Crystal record: Rb2MgZnF6 (Fm-3m)

Rb2MgZnF6 was derived from Rb2MgHgF6 (Fm-3m) by replacing Hg by Zn.

VASP relaxed the cell in r2SCAN, with PBE PAW potentials (F, Mg, Zn, Rb_sv), a 520 eV cutoff, Gaussian smearing of 0.02 eV. That geometry also served for the hybrid HSE06 (Quantum ESPRESSO).

Computing times, on virtual CPUs of a shared Intel Xeon server
Method | k-points | One run
r2SCAN (VASP) | 5×5×5 | not given
SCAN (GPAW) | 5×5×5 | 2.9 min on 2 CPUs
DSH (VASP) | 3×3×3 | not given
HSE06 (Quantum ESPRESSO) | 3×3×3 | not given
HSE06+BSE (VASP) | 4×4×4 | not given
One run is the wall time to compute the 10-atom cell from scratch, at fixed geometry with those k-points, plus any analysis of its bands, orbitals and charges, which differs between methods. One run of DSH (VASP) leaves out the run for its permittivity. The time of a method with +BSE in its name includes its semilocal bands and screening, but not the run whose gap it borrows.

For the thermal conductivity, force constants were fitted to randomly displaced supercells, with k-meshes of their own, for the phonons' Boltzmann equation with three-phonon, four-phonon and isotope scattering. The crystal is perfect, ordered and at its 0 K volume, and conduction and scattering by electrons are left out. With r2SCAN or PBEsol, half of about 90 measured crystals came within a fifth and nine in ten within a factor of 2, not counting the softest and most anharmonic, for which no value is given. Heat that tunnels between modes is added, by Wigner's formula. Where no program gave Born charges under r2SCAN, PBEsol's were used, which in eleven tests changed a value by up to 4%. A random alloy can conduct several times less than an ordered one, and tens of times less if its masses differ widely. A learned potential lacks long-range dipole forces, and is typically 10 to 25% from DFT.

Band gap (eV): r2SCAN gives 6.55, HSE06 gives 8.10
Formation energy (eV/atom): r2SCAN gives −3.201
Volume per atom (Å³): r2SCAN gives 13.59
Mean lattice thermal conductivity at 300 K (W/(m K)): r2SCAN gives 3.87

In r2SCAN the gap is direct; the valence edge is mainly F p and Zn d; the conduction edge is mainly Zn s and F s. The hybrid DSH in the program VASP disagrees on the band gap, giving 11.92 eV. Excitons were added by the Bethe-Salpeter equation (HSE06+BSE, in VASP), on PBEsol bands moved rigidly to the gap of HSE06. In tests, such excitons' binding energies lay up to 35% above those of published calculations. The ions are held still. In a polar crystal their screening weakens the real binding, at times severalfold if it is well under 1 eV. The equation's k-mesh and limited bands can put its refractive index 5% off, or 10% near the absorption edge. HSE06's gap is often 1 to 3 eV too narrow in a wide-gap crystal, and about 1 eV in a thin film, which puts the excitons too low by as much, and an index up to 15% too high. In HSE06+BSE, the lowest direct exciton's binding energy is 2.23 eV and the mean refractive index at 589 nm is 1.56. The binding energy counts from the smallest direct gap, and that exciton is dark or weak.

At 0 K, PBEsol in the program VASP finds no imaginary vibration at the zone centre.

The crystal is cubic, Fm-3m (No. 225), with a = 8.161 Å. Its sites are F 24e (0, 0, 0.247); Mg 4a (0, 0, 0); Rb 8c (1/4, 1/4, 1/4); Zn 4b (0, 0, 1/2).